Relaxed structures: Ni3Sb

In Ni3Sb, a fraction x of the Sb atoms was replaced by Bi. Every composition used one cell of 8 atoms with 2 of these sites, and the atoms and the lattice relaxed.

Ni3Sb (started in I4/mmm), relaxed in vdW-DF3-opt2 (Quantum ESPRESSO):
{"group": "Fmmm", "cell": {"a": 5.289, "b": 5.29, "c": 7.26}, "sites": [["Ni", "4a", 0, 0, 0], ["Ni", "8f", 0.25, 0.25, 0.25], ["Sb", "4b", 0, 0, 0.5]]}

Ni3Sb (started in I4/mmm), relaxed in LDA (VASP):
{"group": "Fmmm", "cell": {"a": 5.207, "b": 5.209, "c": 7.15}, "sites": [["Ni", "4a", 0, 0, 0], ["Ni", "8f", 0.25, 0.25, 0.25], ["Sb", "4b", 0, 0, 0.5]]}

Ni3Sb (started in I4/mmm), relaxed in HISS (our DFT code) (doubtful: it relaxed to a cell whose proportions differ from the given one's by over 8%):
{"group": "Fmmm", "cell": {"a": 5.438, "b": 5.446, "c": 6.63}, "sites": [["Ni", "4a", 0, 0, 0], ["Ni", "8f", 0.25, 0.25, 0.25], ["Sb", "4b", 0, 0, 0.5]]}

Ni6BiSb (Cmmm), relaxed in PBEsol (our DFT code):
{"group": "Cmmm", "cell": {"a": 5.297, "b": 7.308, "c": 5.331}, "sites": [["Bi", "2b", 0, 0.5, 0], ["Ni", "2a", 0, 0, 0], ["Ni", "2c", 0, 0.5, 0.5], ["Ni", "8m", 0.25, 0.25, 0.2584], ["Sb", "2d", 0, 0, 0.5]]}

Ni6BiSb (Cmmm), relaxed in vdW-DF3-opt2 (Quantum ESPRESSO):
{"group": "Cmmm", "cell": {"a": 5.343, "b": 7.335, "c": 5.393}, "sites": [["Bi", "2b", 0, 0.5, 0], ["Ni", "2a", 0, 0, 0], ["Ni", "2c", 0, 0.5, 0.5], ["Ni", "8m", 0.25, 0.25, 0.2596], ["Sb", "2d", 0, 0, 0.5]]}

Ni6BiSb (Cmmm), relaxed in LDA (VASP):
{"group": "Cmmm", "cell": {"a": 5.258, "b": 7.218, "c": 5.295}, "sites": [["Bi", "2b", 0, 0.5, 0], ["Ni", "2a", 0, 0, 0], ["Ni", "2c", 0, 0.5, 0.5], ["Ni", "8m", 0.25, 0.25, 0.2582], ["Sb", "2d", 0, 0, 0.5]]}

Ni6BiSb (Cmmm), relaxed in HSE06 (our DFT code) (doubtful: it relaxed to a cell whose proportions differ from the given one's by over 8%):
{"group": "Cmmm", "cell": {"a": 5.527, "b": 6.682, "c": 5.614}, "sites": [["Bi", "2b", 0, 0.5, 0], ["Ni", "2a", 0, 0, 0], ["Ni", "2c", 0, 0.5, 0.5], ["Ni", "8m", 0.25, 0.25, 0.2599], ["Sb", "2d", 0, 0, 0.5]]}

Ni3Bi (Fmmm), relaxed in r2SCAN (our DFT code):
{"group": "Fmmm", "cell": {"a": 5.391, "b": 5.394, "c": 7.454}, "sites": [["Bi", "4b", 0, 0, 0.5], ["Ni", "4a", 0, 0, 0], ["Ni", "8f", 0.25, 0.25, 0.25]]}

Ni3Bi (Fmmm), relaxed in PBEsol (our DFT code):
{"group": "Fmmm", "cell": {"a": 5.359, "b": 5.363, "c": 7.449}, "sites": [["Bi", "4b", 0, 0, 0.5], ["Ni", "4a", 0, 0, 0], ["Ni", "8f", 0.25, 0.25, 0.25]]}

Ni3Bi (Fmmm), relaxed in vdW-DF3-opt2 (Quantum ESPRESSO):
{"group": "Fmmm", "cell": {"a": 5.409, "b": 5.413, "c": 7.508}, "sites": [["Bi", "4b", 0, 0, 0.5], ["Ni", "4a", 0, 0, 0], ["Ni", "8f", 0.25, 0.25, 0.25]]}

Ni3Bi (Fmmm), relaxed in HSE06 (our DFT code) (doubtful: it relaxed to a cell whose proportions differ from the given one's by over 8%):
{"group": "Fmmm", "cell": {"a": 5.608, "b": 5.62, "c": 6.809}, "sites": [["Bi", "4b", 0, 0, 0.5], ["Ni", "4a", 0, 0, 0], ["Ni", "8f", 0.25, 0.25, 0.25]]}
